Relaxed structures: WMo3Se8

A uniaxial stress strained WMo3Se8 along [11-20]. Positive strain is tensile. The atoms and the rest of the lattice relaxed, so that the only stress is the imposed one.

WMo3Se8 (P-6m2), relaxed in vdW-DF-cx (VASP):
{"group": "P-6m2", "cell": {"a": 3.282, "c": 25.878}, "sites": [["Mo", "1a", 0, 0, 0], ["Mo", "2h", "1/3", "2/3", 0.2496], ["Se", "2g", 0, 0, 0.1849], ["Se", "2g", 0, 0, 0.3144], ["Se", "2h", "1/3", "2/3", 0.0648], ["Se", "2h", "1/3", "2/3", 0.4348], ["W", "1b", 0, 0, 0.5]]}

WMo3Se8 (P-6m2), relaxed in r2SCAN+rVV10 (our DFT code):
{"group": "P-6m2", "cell": {"a": 3.304, "c": 26.217}, "sites": [["Mo", "1a", 0, 0, 0], ["Mo", "2h", "1/3", "2/3", 0.2498], ["Se", "2g", 0, 0, 0.1865], ["Se", "2g", 0, 0, 0.313], ["Se", "2h", "1/3", "2/3", 0.0632], ["Se", "2h", "1/3", "2/3", 0.4365], ["W", "1b", 0, 0, 0.5]]}

WMo3Se8 (P-6m2), -1.5% uniaxial strain along [11-20], relaxed in r2SCAN+D3(BJ) (our DFT code):
{"group": "Amm2", "cell": {"a": 26.125, "b": 3.251, "c": 5.735}, "sites": [["Mo", "2b", 0.5, 0, 0.0004], ["Mo", "4c", 0.2503, 0, 0.6662], ["Se", "4c", 0.0639, 0, 0.6682], ["Se", "4c", 0.1866, 0, 0.9984], ["Se", "4c", 0.3139, 0, 0.9984], ["Se", "4c", 0.4364, 0, 0.6682], ["W", "2a", 0, 0, 0.0004]]}

WMo3Se8 (P-6m2), -1.5% uniaxial strain along [11-20], relaxed in rVV10 (our DFT code):
{"group": "Amm2", "cell": {"a": 26.359, "b": 3.305, "c": 5.83}, "sites": [["Mo", "2b", 0.5, 0, 0.0005], ["Mo", "4c", 0.2502, 0, 0.6662], ["Se", "4c", 0.0646, 0, 0.6683], ["Se", "4c", 0.186, 0, 0.9984], ["Se", "4c", 0.3145, 0, 0.9984], ["Se", "4c", 0.4357, 0, 0.6683], ["W", "2a", 0, 0, 0.0005]]}

WMo3Se8 (P-6m2), -1.5% uniaxial strain along [11-20], relaxed in r2SCAN+rVV10 (our DFT code):
{"group": "Amm2", "cell": {"a": 26.288, "b": 3.254, "c": 5.741}, "sites": [["Mo", "2b", 0.5, 0, 0.0004], ["Mo", "4c", 0.2502, 0, 0.6663], ["Se", "4c", 0.0636, 0, 0.6682], ["Se", "4c", 0.1869, 0, 0.9985], ["Se", "4c", 0.3135, 0, 0.9985], ["Se", "4c", 0.4367, 0, 0.6682], ["W", "2a", 0, 0, 0.0004]]}

WMo3Se8 (P-6m2), -1.5% uniaxial strain along [11-20], relaxed in HSE06+D3(BJ) (our DFT code):
{"group": "Amm2", "cell": {"a": 25.057, "b": 3.184, "c": 5.614}, "sites": [["Mo", "2b", 0.5, 0, 0.0003], ["Mo", "4c", 0.2502, 0, 0.6664], ["Se", "4c", 0.0669, 0, 0.6681], ["Se", "4c", 0.1839, 0, 0.9985], ["Se", "4c", 0.3165, 0, 0.9985], ["Se", "4c", 0.4337, 0, 0.6681], ["W", "2a", 0, 0, 0.0003]]}

WMo3Se8 (P-6m2), -0.75% uniaxial strain along [11-20], relaxed in r2SCAN+D3(BJ) (our DFT code):
{"group": "Amm2", "cell": {"a": 26.092, "b": 3.275, "c": 5.725}, "sites": [["Mo", "2b", 0.5, 0, 0.0002], ["Mo", "4c", 0.2503, 0, 0.6665], ["Se", "4c", 0.0639, 0, 0.6675], ["Se", "4c", 0.1867, 0, 0.9992], ["Se", "4c", 0.3139, 0, 0.9992], ["Se", "4c", 0.4364, 0, 0.6674], ["W", "2a", 0, 0, 0.0002]]}

WMo3Se8 (P-6m2), -0.75% uniaxial strain along [11-20], relaxed in rVV10 (our DFT code):
{"group": "Amm2", "cell": {"a": 26.32, "b": 3.33, "c": 5.821}, "sites": [["Mo", "2b", 0.5, 0, 0.0001], ["Mo", "4c", 0.2503, 0, 0.6665], ["Se", "4c", 0.0646, 0, 0.6675], ["Se", "4c", 0.186, 0, 0.9992], ["Se", "4c", 0.3145, 0, 0.9992], ["Se", "4c", 0.4358, 0, 0.6674], ["W", "2a", 0, 0, 0.0002]]}

WMo3Se8 (P-6m2), -0.75% uniaxial strain along [11-20], relaxed in r2SCAN+rVV10 (our DFT code):
{"group": "Amm2", "cell": {"a": 26.252, "b": 3.279, "c": 5.732}, "sites": [["Mo", "2b", 0.5, 0, 0.0002], ["Mo", "4c", 0.2502, 0, 0.6665], ["Se", "4c", 0.0635, 0, 0.6674], ["Se", "4c", 0.187, 0, 0.9993], ["Se", "4c", 0.3135, 0, 0.9993], ["Se", "4c", 0.4367, 0, 0.6674], ["W", "2a", 0, 0, 0.0002]]}

WMo3Se8 (P-6m2), -0.75% uniaxial strain along [11-20], relaxed in HSE06+D3(BJ) (our DFT code):
{"group": "Amm2", "cell": {"a": 25.029, "b": 3.208, "c": 5.606}, "sites": [["Mo", "2b", 0.5, 0, 0.0002], ["Mo", "4c", 0.2502, 0, 0.6665], ["Se", "4c", 0.0669, 0, 0.6674], ["Se", "4c", 0.184, 0, 0.9992], ["Se", "4c", 0.3165, 0, 0.9992], ["Se", "4c", 0.4337, 0, 0.6674], ["W", "2a", 0, 0, 0.0002]]}

WMo3Se8 (P-6m2), +0.75% uniaxial strain along [11-20], relaxed in r2SCAN+D3(BJ) (our DFT code):
{"group": "Amm2", "cell": {"a": 26.027, "b": 3.325, "c": 5.706}, "sites": [["Mo", "2b", 0.5, 0, 0.0004], ["Mo", "4c", 0.2503, 0, 0.333], ["Se", "4c", 0.0638, 0, 0.3343], ["Se", "4c", 0.1868, 0, 0.9991], ["Se", "4c", 0.3138, 0, 0.9991], ["Se", "4c", 0.4365, 0, 0.3343], ["W", "2a", 0, 0, 0.0003]]}

WMo3Se8 (P-6m2), +0.75% uniaxial strain along [11-20], relaxed in rVV10 (our DFT code):
{"group": "Amm2", "cell": {"a": 26.241, "b": 3.38, "c": 5.801}, "sites": [["Mo", "2b", 0.5, 0, 0.0006], ["Mo", "4c", 0.2503, 0, 0.3328], ["Se", "4c", 0.0645, 0, 0.3344], ["Se", "4c", 0.1861, 0, 0.9989], ["Se", "4c", 0.3144, 0, 0.9989], ["Se", "4c", 0.4358, 0, 0.3345], ["W", "2a", 0, 0, 0.0004]]}

WMo3Se8 (P-6m2), +0.75% uniaxial strain along [11-20], relaxed in r2SCAN+rVV10 (our DFT code):
{"group": "Amm2", "cell": {"a": 26.181, "b": 3.329, "c": 5.713}, "sites": [["Mo", "2b", 0.5, 0, 0.0004], ["Mo", "4c", 0.2502, 0, 0.3329], ["Se", "4c", 0.0634, 0, 0.3343], ["Se", "4c", 0.187, 0, 0.999], ["Se", "4c", 0.3134, 0, 0.999], ["Se", "4c", 0.4368, 0, 0.3343], ["W", "2a", 0, 0, 0.0004]]}

WMo3Se8 (P-6m2), +0.75% uniaxial strain along [11-20], relaxed in HSE06+D3(BJ) (our DFT code):
{"group": "Amm2", "cell": {"a": 24.974, "b": 3.257, "c": 5.59}, "sites": [["Mo", "2b", 0.5, 0, 0.0002], ["Mo", "4c", 0.2502, 0, 0.3332], ["Se", "4c", 0.0667, 0, 0.3341], ["Se", "4c", 0.1841, 0, 0.9992], ["Se", "4c", 0.3164, 0, 0.9992], ["Se", "4c", 0.4339, 0, 0.3341], ["W", "2a", 0, 0, 0.0001]]}

WMo3Se8 (P-6m2), +1.5% uniaxial strain along [11-20], relaxed in r2SCAN+D3(BJ) (our DFT code):
{"group": "Amm2", "cell": {"a": 25.994, "b": 3.35, "c": 5.696}, "sites": [["Mo", "2b", 0.5, 0, 0.0007], ["Mo", "4c", 0.2503, 0, 0.3326], ["Se", "4c", 0.0637, 0, 0.3352], ["Se", "4c", 0.1868, 0, 0.9981], ["Se", "4c", 0.3138, 0, 0.9981], ["Se", "4c", 0.4365, 0, 0.3352], ["W", "2a", 0, 0, 0.0007]]}

WMo3Se8 (P-6m2), +1.5% uniaxial strain along [11-20], relaxed in rVV10 (our DFT code):
{"group": "Amm2", "cell": {"a": 26.202, "b": 3.405, "c": 5.79}, "sites": [["Mo", "2b", 0.5, 0, 0.001], ["Mo", "4c", 0.2503, 0, 0.3324], ["Se", "4c", 0.0644, 0, 0.3355], ["Se", "4c", 0.1861, 0, 0.9979], ["Se", "4c", 0.3144, 0, 0.9979], ["Se", "4c", 0.4359, 0, 0.3355], ["W", "2a", 0, 0, 0.0009]]}

WMo3Se8 (P-6m2), +1.5% uniaxial strain along [11-20], relaxed in vdW-DF-cx (VASP):
{"group": "Amm2", "cell": {"a": 25.81, "b": 3.331, "c": 5.666}, "sites": [["Mo", "2b", 0.5, 0, 0.0004], ["Mo", "4c", 0.2504, 0, 0.333], ["Se", "4c", 0.0651, 0, 0.3349], ["Se", "4c", 0.1857, 0, 0.9984], ["Se", "4c", 0.315, 0, 0.9984], ["Se", "4c", 0.4353, 0, 0.335], ["W", "2a", 0, 0, 0.0003]]}

WMo3Se8 (P-6m2), +1.5% uniaxial strain along [11-20], relaxed in r2SCAN+rVV10 (our DFT code):
{"group": "Amm2", "cell": {"a": 26.146, "b": 3.353, "c": 5.702}, "sites": [["Mo", "2b", 0.5, 0, 0.0008], ["Mo", "4c", 0.2502, 0, 0.3326], ["Se", "4c", 0.0634, 0, 0.3352], ["Se", "4c", 0.1871, 0, 0.9981], ["Se", "4c", 0.3134, 0, 0.9981], ["Se", "4c", 0.4368, 0, 0.3352], ["W", "2a", 0, 0, 0.0007]]}

WMo3Se8 (P-6m2), +1.5% uniaxial strain along [11-20], relaxed in HSE06+D3(BJ) (our DFT code):
{"group": "Amm2", "cell": {"a": 24.946, "b": 3.281, "c": 5.581}, "sites": [["Mo", "2b", 0.5, 0, 0.0004], ["Mo", "4c", 0.2502, 0, 0.3329], ["Se", "4c", 0.0666, 0, 0.335], ["Se", "4c", 0.1842, 0, 0.9984], ["Se", "4c", 0.3163, 0, 0.9984], ["Se", "4c", 0.4339, 0, 0.335], ["W", "2a", 0, 0, 0.0004]]}

WMo3Se8 (P-6m2), +1.5% uniaxial strain along [11-20], other dimensions held, relaxed in r2SCAN+D3(BJ) (our DFT code):
{"group": "Amm2", "cell": {"a": 26.06, "b": 3.35, "c": 5.716}, "sites": [["Mo", "2b", 0.5, 0, 0.0004], ["Mo", "4c", 0.2503, 0, 0.333], ["Se", "4c", 0.0635, 0, 0.3346], ["Se", "4c", 0.1871, 0, 0.9987], ["Se", "4c", 0.3136, 0, 0.9987], ["Se", "4c", 0.4367, 0, 0.3347], ["W", "2a", 0, 0, 0.0003]]}

WMo3Se8 (P-6m2), +1.5% uniaxial strain along [11-20], other dimensions held, relaxed in rVV10 (our DFT code):
{"group": "Amm2", "cell": {"a": 26.281, "b": 3.405, "c": 5.811}, "sites": [["Mo", "2b", 0.5, 0, 0.0006], ["Mo", "4c", 0.2503, 0, 0.3328], ["Se", "4c", 0.0642, 0, 0.3348], ["Se", "4c", 0.1864, 0, 0.9985], ["Se", "4c", 0.3142, 0, 0.9985], ["Se", "4c", 0.4361, 0, 0.3349], ["W", "2a", 0, 0, 0.0005]]}

WMo3Se8 (P-6m2), +1.5% uniaxial strain along [11-20], other dimensions held, relaxed in r2SCAN+rVV10 (our DFT code):
{"group": "Amm2", "cell": {"a": 26.217, "b": 3.353, "c": 5.722}, "sites": [["Mo", "2b", 0.5, 0, 0.0003], ["Mo", "4c", 0.2503, 0, 0.3332], ["Se", "4c", 0.0632, 0, 0.3343], ["Se", "4c", 0.1873, 0, 0.9989], ["Se", "4c", 0.3132, 0, 0.9989], ["Se", "4c", 0.4371, 0, 0.3345], ["W", "2a", 0, 0, 0]]}

WMo3Se8 (P-6m2), +1.5% uniaxial strain along [11-20], other dimensions held, relaxed in HSE06+D3(BJ) (our DFT code):
{"group": "Amm2", "cell": {"a": 24.993, "b": 3.281, "c": 5.599}, "sites": [["Mo", "2b", 0.5, 0, 0.0006], ["Mo", "4c", 0.2502, 0, 0.3329], ["Se", "4c", 0.0665, 0, 0.3345], ["Se", "4c", 0.1843, 0, 0.9986], ["Se", "4c", 0.3161, 0, 0.9986], ["Se", "4c", 0.4341, 0, 0.3349], ["W", "2a", 0, 0, 0.0002]]}
